Relaxed structures: Na5MoNO4

In Na5MoNO4, one N atom in 4 was replaced by C, P or S. All runs used one cell of 44 atoms, in which the atoms and the lattice relaxed.

Na5MoNO4 (Cmcm), relaxed in HSE06:
{"group": "Cmcm", "cell": {"a": 9.803, "b": 5.773, "c": 10.674}, "sites": [["Mo", "4c", 0, 0.2925, 0.75], ["N", "4c", 0, 0.4097, 0.25], ["Na", "4a", 0, 0, 0], ["Na", "8e", 0.1913, 0.5, 0], ["Na", "8g", 0.1885, 0.1425, 0.25], ["O", "16h", 0.1363, 0.1975, 0.6282]]}

Na5MoNO4 (Cmcm), relaxed in PBEsol:
{"group": "Cmcm", "cell": {"a": 9.758, "b": 5.798, "c": 10.643}, "sites": [["Mo", "4c", 0, 0.291, 0.75], ["N", "4c", 0, 0.4079, 0.25], ["Na", "4a", 0, 0, 0], ["Na", "8e", 0.1886, 0.5, 0], ["Na", "8g", 0.1874, 0.1433, 0.25], ["O", "16h", 0.1374, 0.1961, 0.6275]]}

C substituting for N in Na5MoNO4 (Cmcm), 1 in 4, spin-polarized, relaxed in HSE06:
{"group": "Imm2", "cell": {"a": 9.818, "b": 21.313, "c": 5.815}, "sites": [["C", "2b", 0, 0.5, 0.4008], ["Mo", "2a", 0, 0, 0.7056], ["Mo", "2b", 0, 0.5, 0.7187], ["Mo", "4d", 0, 0.2493, 0.2921], ["N", "2a", 0, 0, 0.4094], ["N", "4d", 0, 0.2473, 0.5879], ["Na", "4c", 0.1909, 0, 0.1353], ["Na", "4c", 0.1958, 0.5, 0.1317], ["Na", "4d", 0, 0.1249, 0.998], ["Na", "4d", 0, 0.3782, 0.019], ["Na", "8e", 0.1876, 0.2505, 0.8572], ["Na", "8e", 0.1897, 0.1262, 0.5015], ["Na", "8e", 0.1927, 0.375, 0.5008], ["O", "8e", 0.1357, 0.0611, 0.8003], ["O", "8e", 0.1359, 0.4384, 0.8038], ["O", "8e", 0.1361, 0.3107, 0.2007], ["O", "8e", 0.1364, 0.1888, 0.195]]}

C substituting for N in Na5MoNO4 (Cmcm), 1 in 4, spin-polarized, relaxed in PBEsol:
{"group": "Imm2", "cell": {"a": 9.77, "b": 21.255, "c": 5.834}, "sites": [["C", "2b", 0, 0.5, 0.5996], ["Mo", "2a", 0, 0, 0.2928], ["Mo", "2b", 0, 0.5, 0.2802], ["Mo", "4d", 0, 0.2489, 0.7098], ["N", "2a", 0, 0, 0.5924], ["N", "4d", 0, 0.2458, 0.4106], ["Na", "4c", 0.1882, 0, 0.8622], ["Na", "4c", 0.1951, 0.5, 0.8678], ["Na", "4d", 0, 0.1257, 0.0064], ["Na", "4d", 0, 0.3794, 0.9748], ["Na", "8e", 0.1865, 0.2507, 0.144], ["Na", "8e", 0.1865, 0.1266, 0.4985], ["Na", "8e", 0.1892, 0.3752, 0.4994], ["O", "8e", 0.1369, 0.0614, 0.1983], ["O", "8e", 0.1371, 0.3109, 0.8], ["O", "8e", 0.1377, 0.1883, 0.808], ["O", "8e", 0.1377, 0.4382, 0.1947]]}

C substituting for N in Na5MoNO4 (Cmcm), 1 in 4, spin-polarized, relaxed in r2SCAN:
{"group": "Imm2", "cell": {"a": 9.777, "b": 21.253, "c": 5.815}, "sites": [["C", "2b", 0, 0.5, 0.3993], ["Mo", "2a", 0, 0, 0.7063], ["Mo", "2b", 0, 0.5, 0.7195], ["Mo", "4d", 0, 0.2491, 0.2913], ["N", "2a", 0, 0, 0.4068], ["N", "4d", 0, 0.2464, 0.5903], ["Na", "4c", 0.1903, 0, 0.1352], ["Na", "4c", 0.1963, 0.5, 0.1303], ["Na", "4d", 0, 0.1254, 0.9955], ["Na", "4d", 0, 0.3788, 0.0223], ["Na", "8e", 0.1874, 0.2506, 0.8576], ["Na", "8e", 0.1885, 0.1264, 0.5015], ["Na", "8e", 0.1919, 0.3752, 0.5008], ["O", "8e", 0.1371, 0.0615, 0.8018], ["O", "8e", 0.1374, 0.3111, 0.1997], ["O", "8e", 0.1376, 0.438, 0.8057], ["O", "8e", 0.1378, 0.1884, 0.1925]]}

P substituting for N in Na5MoNO4 (Cmcm), 1 in 4, relaxed in HSE06:
{"group": "Imm2", "cell": {"a": 9.856, "b": 21.228, "c": 5.917}, "sites": [["Mo", "2a", 0, 0, 0.2926], ["Mo", "2b", 0, 0.5, 0.2703], ["Mo", "4d", 0, 0.2482, 0.7078], ["N", "2a", 0, 0, 0.5851], ["N", "4d", 0, 0.2443, 0.4168], ["Na", "4c", 0.1925, 0, 0.8774], ["Na", "4c", 0.2188, 0.5, 0.9036], ["Na", "4d", 0, 0.1244, 0.9991], ["Na", "4d", 0, 0.3819, 0.9559], ["Na", "8e", 0.1865, 0.2505, 0.1419], ["Na", "8e", 0.1872, 0.1296, 0.4904], ["Na", "8e", 0.1875, 0.3765, 0.4992], ["O", "8e", 0.134, 0.4392, 0.1897], ["O", "8e", 0.1343, 0.0615, 0.1999], ["O", "8e", 0.1358, 0.31, 0.7955], ["O", "8e", 0.1365, 0.1878, 0.8052], ["P", "2b", 0, 0.5, 0.6433]]}

P substituting for N in Na5MoNO4 (Cmcm), 1 in 4, relaxed in PBEsol:
{"group": "Imm2", "cell": {"a": 9.818, "b": 21.17, "c": 5.931}, "sites": [["Mo", "2a", 0, 0, 0.7088], ["Mo", "2b", 0, 0.5, 0.7313], ["Mo", "4d", 0, 0.2479, 0.2912], ["N", "2a", 0, 0, 0.4127], ["N", "4d", 0, 0.2431, 0.5858], ["Na", "4c", 0.1903, 0, 0.1256], ["Na", "4c", 0.2186, 0.5, 0.0969], ["Na", "4d", 0, 0.1251, 0.9975], ["Na", "4d", 0, 0.3821, 0.0447], ["Na", "8e", 0.1852, 0.2506, 0.857], ["Na", "8e", 0.1853, 0.1297, 0.5091], ["Na", "8e", 0.1862, 0.3765, 0.501], ["O", "8e", 0.1355, 0.4386, 0.8114], ["O", "8e", 0.1355, 0.0618, 0.8015], ["O", "8e", 0.1367, 0.3103, 0.2042], ["O", "8e", 0.1377, 0.1875, 0.1926], ["P", "2b", 0, 0.5, 0.3565]]}

P substituting for N in Na5MoNO4 (Cmcm), 1 in 4, relaxed in r2SCAN:
{"group": "Imm2", "cell": {"a": 9.812, "b": 21.169, "c": 5.915}, "sites": [["Mo", "2a", 0, 0, 0.7086], ["Mo", "2b", 0, 0.5, 0.7308], ["Mo", "4d", 0, 0.248, 0.2915], ["N", "2a", 0, 0, 0.4126], ["N", "4d", 0, 0.2431, 0.5859], ["Na", "4c", 0.1914, 0, 0.1246], ["Na", "4c", 0.2194, 0.5, 0.0956], ["Na", "4d", 0, 0.1251, 0.9976], ["Na", "4d", 0, 0.3821, 0.0447], ["Na", "8e", 0.186, 0.1297, 0.5091], ["Na", "8e", 0.1861, 0.2507, 0.8581], ["Na", "8e", 0.1879, 0.3765, 0.5012], ["O", "8e", 0.1357, 0.0619, 0.8019], ["O", "8e", 0.1359, 0.4386, 0.8119], ["O", "8e", 0.1371, 0.3103, 0.2038], ["O", "8e", 0.1379, 0.1875, 0.192], ["P", "2b", 0, 0.5, 0.3562]]}

S substituting for N in Na5MoNO4 (Cmcm), 1 in 4, spin-polarized, relaxed in HSE06:
44
Lattice="-0.0002 5.8704 -0.0013 -9.893 0.0003 0.0987 4.8397 -2.9377 10.6142" pbc="T T T"
Na -6.794 0.013 0.103
Na -4.895 3.156 0.157
O -3.562 1.732 1.333
O -1.323 4.692 1.336
O -6.265 1.91 1.462
O -8.565 4.702 1.474
Na -1.915 0.747 2.627
Na -2.826 3.55 2.605
Mo -4.975 1.439 2.714
N -0.028 2.43 2.677
Mo -0.028 4.157 2.666
S -4.975 5.012 2.716
Na -8.032 0.747 2.787
Na -7.124 3.55 2.817
O -1.385 4.714 3.949
O -3.684 1.915 3.963
O 1.268 4.704 3.989
O -6.388 1.737 4.092
Na -3.15 0.017 5.317
Na -0.083 0.02 5.312
Na -5.055 3.173 5.26
Na -6.922 0 5.415
Na 1.803 2.934 5.374
Na -1.919 3.029 5.438
O 1.244 1.147 6.675
O -1.446 1.15 6.679
O -6.365 -1.736 6.785
O -3.686 -1.72 6.751
N -0.091 3.44 7.894
Na -1.934 -0.823 8.032
Na 1.766 -0.844 7.983
Mo -0.09 1.719 7.961
Na -3.173 2.111 8.003
Na 3.016 2.09 7.953
Mo -5.019 -1.216 8.085
N -5.018 0.504 8.177
O 3.54 -1.802 9.265
O -1.424 1.204 9.289
O 1.256 1.187 9.254
O -3.663 -1.798 9.359
Na 2.981 -0.013 10.562
Na -3.189 0.081 10.597
Na 1.809 2.928 10.619
Na -5.026 2.9 10.693

S substituting for N in Na5MoNO4 (Cmcm), 1 in 4, spin-polarized, relaxed in PBEsol:
44
Lattice="-0.0003 5.8868 -0.001 -9.8472 0.0006 0.095 4.821 -2.9455 10.5876" pbc="T T T"
Na -6.747 0.017 0.102
Na -4.876 3.164 0.157
O -3.538 1.747 1.323
O -1.328 4.714 1.324
O -6.254 1.916 1.445
O -8.512 4.724 1.461
Na -1.887 0.764 2.622
Na -2.816 3.559 2.599
Mo -4.951 1.439 2.705
N -0.028 2.425 2.672
Mo -0.027 4.178 2.659
S -4.95 5.039 2.706
Na -8.013 0.766 2.774
Na -7.086 3.56 2.806
O -1.391 4.736 3.945
O -3.649 1.921 3.963
O 1.275 4.727 3.987
O -6.363 1.754 4.085
Na -5.025 3.179 5.244
Na -3.148 0.02 5.3
Na -0.081 0.007 5.306
Na -6.87 0.001 5.397
Na 1.765 2.946 5.367
Na -1.879 3.036 5.428
O -3.656 -1.725 6.725
O -1.448 1.141 6.655
O 1.253 1.136 6.651
O -6.342 -1.744 6.759
N -0.088 3.463 7.849
Mo -0.087 1.716 7.936
Na 3.017 2.09 7.929
Na 1.748 -0.853 7.966
Na -1.91 -0.832 8.012
Na -3.168 2.111 7.979
Mo -4.992 -1.226 8.065
N -4.992 0.521 8.179
O 3.515 -1.821 9.248
O 1.263 1.187 9.236
O -3.632 -1.815 9.339
O -1.424 1.206 9.271
Na 3.002 -0.008 10.527
Na -3.2 0.082 10.563
Na 1.786 2.937 10.593
Na -4.999 2.895 10.653

S substituting for N in Na5MoNO4 (Cmcm), 1 in 4, spin-polarized, relaxed in r2SCAN:
44
Lattice="-0.0007 5.865 -0.001 -9.8531 0.0011 0.0911 4.8283 -2.9349 10.5878" pbc="T T T"
Na -6.768 0.015 0.102
Na -4.88 3.155 0.158
O -3.534 1.746 1.316
O -1.33 4.697 1.323
O -6.261 1.908 1.443
O -8.515 4.707 1.455
Na -1.898 0.755 2.618
Na -2.806 3.539 2.599
Mo -4.953 1.439 2.703
N -0.028 2.414 2.678
Mo -0.027 4.16 2.659
S -4.951 5.004 2.701
Na -8.006 0.758 2.768
Na -7.099 3.542 2.803
O -1.392 4.723 3.946
O -3.647 1.913 3.961
O 1.278 4.714 3.987
O -6.372 1.753 4.087
Na -5.025 3.174 5.238
Na -3.131 0.021 5.296
Na -0.079 0.018 5.3
Na -6.891 0.004 5.394
Na 1.79 2.937 5.366
Na -1.897 3.026 5.423
O 1.259 1.132 6.65
O -3.653 -1.72 6.72
O -1.448 1.138 6.653
O -6.345 -1.736 6.753
Mo -0.084 1.714 7.938
Na 3.012 2.089 7.927
N -0.085 3.453 7.855
Na -1.916 -0.822 8.009
Na 1.761 -0.842 7.966
Na -3.157 2.11 7.976
Mo -4.993 -1.217 8.062
N -4.992 0.522 8.178
O 3.518 -1.818 9.249
O 1.27 1.179 9.237
O -3.629 -1.811 9.336
O -1.425 1.196 9.272
Na 2.984 -0.012 10.529
Na -3.174 0.075 10.564
Na -4.998 2.868 10.638
Na 1.808 2.926 10.593
